Computed properties of Ag2Bi2SO3 (Imm2)

This crystal was modelled from NaBiS2 (I41/amd) by replacing 75% of the S by O in an ordered pattern, then replacing Na by Ag.

How was it computed?
r2SCAN+D3(BJ): meta-GGA DFT (VASP), gave the structure
HSE06@PBE: hybrid DFT (GPAW), at the r2SCAN+D3(BJ) geometry
PBE+D3(BJ): plane-wave DFT (VASP), relaxed for itself

Computing times, on virtual CPUs of a shared server
Method | k-points | One run
r2SCAN+D3(BJ) (VASP) | 8×8×8 | not given
r2SCAN+D3(BJ) (GPAW) | 8×8×8 | 24 min on 8 CPUs
PBE+D3(BJ) (VASP) | 8×8×8 | not given
revTPSS (VASP) | 8×8×8 | not given
HSE06@PBE (GPAW) | 4×4×4 | 12 min on 8 CPUs
One run is the wall time to compute the 8-atom cell from scratch, at fixed geometry with those k-points, plus any analysis of its bands, orbitals and charges, which differs between methods.

The cell's proportions changed by 42% as it relaxed. A machine-learned potential finds that this structure, once disturbed, distorts and gains at least 78 meV per atom. Spin-orbit coupling is left out of the properties listed below, though the crystal holds Bi. The formation energy's elemental references include the S8 molecule. In PBE+D3(BJ), the conduction edge lies off the points of symmetry and was only roughly located, which at times puts the electron mass 10% or more off.

Where are the atoms?
The crystal is orthorhombic (Imm2). Its primitive cell in POSCAR format:
Ag2Bi2SO3
1.0
-2.7119 2.2288 6.01
2.7119 -2.2288 6.01
2.7119 2.2288 -6.01
Ag S O Bi
2 1 3 2
Direct
0.0567 0.0567 0
0.7538 0.2538 0.5
0.4822 0.9822 0.5
0.0488 0.5488 0.5
0.678 0.678 0
0.2597 0.2597 0
0.2288 0.7288 0.5
0.492 0.492 0

What does the calculation predict?
Method | Band gap (eV) | Formation energy (eV/atom) | Volume per atom (Å³) | Harmonic-mean electron mass (m_e)
r2SCAN+D3(BJ) | 0.49 | −0.640 | 18.16 | 0.392
HSE06@PBE | 0.83 | n/a | n/a | n/a
PBE+D3(BJ) | 0.37 | −0.591 | 18.11 | 0.303

In r2SCAN+D3(BJ) the gap is indirect; the conduction edge is mainly Bi p and O p.

What is known of its stability?
At 0 K, local-orbital PBE+D3(BJ) in the program SIESTA finds it unstable, with imaginary vibration at the zone centre (down to 242i cm⁻¹).